Crystal record: Au4As4Se3S (P1)

This crystal was derived from AuAsS (Pca21) by replacing 75% of the S by Se in an ordered pattern.

VASP relaxed the cell in HSE06+D3, with PBE PAW potentials (S, As, Se, Au), a 450 eV cutoff, Gaussian smearing of 0.1 eV, 25% exact exchange screened at 0.2 1/Å, and energies, forces and stresses corrected to twice the k-points along each axis by r2SCAN's change. A copy was also relaxed with r2SCAN+D3(BJ) (VASP) and rev-vdW-DF2 (Quantum ESPRESSO).

Computing times, on virtual CPUs of a shared Intel Xeon server
Method | k-points | One run
HSE06+D3 (VASP) | 2×2×2 | not given
rev-vdW-DF2 (Quantum ESPRESSO) | 4×5×5 | 3.8 min on 8 CPUs
r2SCAN+D3(BJ) (VASP) | 4×5×5 | not given
One run is the wall time to compute the 12-atom cell from scratch, at fixed geometry with those k-points, plus any analysis of its bands, orbitals and charges, which differs between methods. Semilocal runs correct the energies, forces and stresses of HSE06+D3 (VASP) for a coarse k-mesh, and a single run's time leaves them out.

The formation energy's elemental references include the S8 molecule. HSE06+D3 (VASP): In tests on layered crystals, this functional mostly had a layer's own lattice within 1%, but put the layers 2 to 3% too far apart. The HSE06+D3 k-mesh is coarse, which can put its gap about 0.1 eV off.

Property | HSE06+D3 | r2SCAN+D3(BJ) | rev-vdW-DF2
Band gap (eV) | 0.86 | 0.50 | 0.15
Formation energy (eV/atom) | n/a | −0.106 | −0.061
Volume per atom (Å³) | 23.03 | 22.93 | 23.16

In HSE06+D3 the gap is indirect.

data_Au4As4Se3S
_symmetry_space_group_name_H-M 'P1'
_symmetry_Int_Tables_number 1
_cell_length_a 5.726
_cell_length_b 5.912
_cell_length_c 8.165
_cell_angle_alpha 89.59
_cell_angle_beta 89.43
_cell_angle_gamma 89.8
loop_
_atom_site_label
_atom_site_fract_x
_atom_site_fract_y
_atom_site_fract_z
Se1 0.8924 0.3584 0.9049
Se2 0.3899 0.6371 0.0985
Se3 0.3995 0.3607 0.5921
S1 0.899 0.6431 0.42
As1 0.5973 0.8636 0.9021
As2 0.0952 0.1306 0.1004
As3 0.104 0.8661 0.5902
As4 0.6093 0.1376 0.3968
Au1 0.9914 0.7533 0.9985
Au2 0.4922 0.241 0.0058
Au3 0.5055 0.7569 0.4981
Au4 0.0004 0.2515 0.4926